Trigonal VW2Se6 from first principles

VW2Se6 was modelled from VSn2Se6 (P-31m; itself made from SnSe2 by substitution) by replacing Sn by W.

Method
Structure relaxed by r2SCAN+rVV10 in our DFT code. Relaxed separately: rVV10 (our DFT code), BEEF-vdW (VASP) and LDA (GPAW).

Computing times, on virtual CPUs of a shared AMD EPYC server
Method | k-points | One run
r2SCAN+rVV10 (our DFT code) | 6×6×6 | 63 s on 1 CPU
r2SCAN+rVV10 (VASP) | 6×6×6 | not given
rVV10 (our DFT code) | 6×6×6 | 39 s on 1 CPU
BEEF-vdW (VASP) | 6×6×6 | not given
LDA (GPAW) | 6×6×6 | not given
r2SCAN (VASP) | 6×6×6 | not given
PBEsol+DMFT (w2dynamics) | 6×6×6 | not given
One run is the wall time to compute the 9-atom cell from scratch, at fixed geometry with those k-points, plus any analysis of its bands, orbitals and charges, which differs between methods. DMFT's k-points and times are for primitive cells, which can have fewer atoms, and one run covers its bands and all the iterations of its loop.

The cell's proportions changed by 27% as it relaxed. A machine-learned potential finds that this structure, once disturbed, distorts and gains at least 71 meV per atom. BEEF-vdW is a GGA with nonlocal correlation for dispersion forces, fitted with surface chemistry in mind. The density of states is a broadened average over interpolated bands, and can be 20% or more from the value at the Fermi level itself.

Structure
data_VW2Se6
_symmetry_space_group_name_H-M 'P-31m'
_symmetry_Int_Tables_number 162
_cell_length_a 5.765
_cell_length_b 5.765
_cell_length_c 6.431
_cell_angle_alpha 90
_cell_angle_beta 90
_cell_angle_gamma 120
loop_
_atom_site_label
_atom_site_fract_x
_atom_site_fract_y
_atom_site_fract_z
V1 0 0 0
Se1 0 0.3259 0.253
W1 0.3333 0.6667 0

Properties
Formation energy (eV/atom): r2SCAN+rVV10 gives −0.502, rVV10 gives −0.364, BEEF-vdW gives −0.391, LDA gives −0.492
Volume per atom (Å³): r2SCAN+rVV10 gives 20.56, rVV10 gives 21.21, BEEF-vdW gives 22.36, LDA gives 19.22
Density of states at E_F (states/eV per atom): r2SCAN+rVV10 gives 0.34, rVV10 gives 0.40, BEEF-vdW gives 0.34, LDA gives 0.36
Highest phonon at Γ (cm⁻¹): rVV10 gives 302

It has no band gap in r2SCAN+rVV10, and the states at the Fermi level are mainly W d, V d and Se p. With 8×8×8 k-points in place of 6×6×6, r2SCAN+rVV10 gives a density of states at E_F of 0.31 states/eV per atom. Dynamical mean-field theory (PBEsol+DMFT in w2dynamics; U = 4.9 eV and J = 0.64 eV on V d; a static U of 3 eV on Se p) describes the paramagnet at 600 K. Such results depend on U and J, and some true Mott insulators stay metals. The paramagnet is a Fermi liquid. It has a mass enhancement of 1.2 and no large unscreened d moment.

Stability
At 0 K, rVV10 finds it unstable, with imaginary vibration at the zone centre (down to 105i cm⁻¹).